Relaxed structures: SnPtS4

In SnPtS4, one Pt atom in 4 was replaced by Al or Sb. All runs used one cell of 24 atoms, in which the atoms and the lattice relaxed.

Sb substituting for Pt in SnPtS4 (P-3m1), 1 in 4, spin-polarized, relaxed in rVV10:
{"group": "P-3m1", "cell": {"a": 7.405, "c": 11.047}, "sites": [["Pt", "3f", 0, 0.5, 0.5], ["S", "2d", "1/3", "2/3", 0.135], ["S", "2d", "1/3", "2/3", 0.6116], ["S", "6i", 0.1664, 0.3328, 0.8626], ["S", "6i", 0.1788, 0.3575, 0.3806], ["Sb", "1b", 0, 0, 0.5], ["Sn", "1a", 0, 0, 0], ["Sn", "3e", 0, 0.5, 0]]}
